Relaxed structures: Sc6CuTeSe

In Sc6CuTeSe, every Cu atom was replaced by Mn or Ag. Each began in the structure of Sc6CuTeSe, and the atoms and the lattice relaxed within its symmetry.

Sc6MnTeSe (P-62m), spin-polarized, relaxed in PBEsol:
{"group": "P-62m", "cell": {"a": 7.454, "c": 7.492}, "sites": [["Mn", "2e", 0, 0, 0.2472], ["Sc", "3f", 0, 0.239, 0], ["Sc", "3g", 0, 0.2332, 0.5], ["Sc", "6i", 0, 0.6066, 0.2397], ["Se", "2c", "1/3", "2/3", 0], ["Te", "2d", "1/3", "2/3", 0.5]]}

Sc6AgTeSe (P-62m), relaxed in PBEsol:
{"group": "P-62m", "cell": {"a": 7.666, "c": 7.375}, "sites": [["Ag", "2e", 0, 0, 0.2397], ["Sc", "3f", 0, 0.269, 0], ["Sc", "3g", 0, 0.2539, 0.5], ["Sc", "6i", 0, 0.5989, 0.2415], ["Se", "2c", "1/3", "2/3", 0], ["Te", "2d", "1/3", "2/3", 0.5]]}
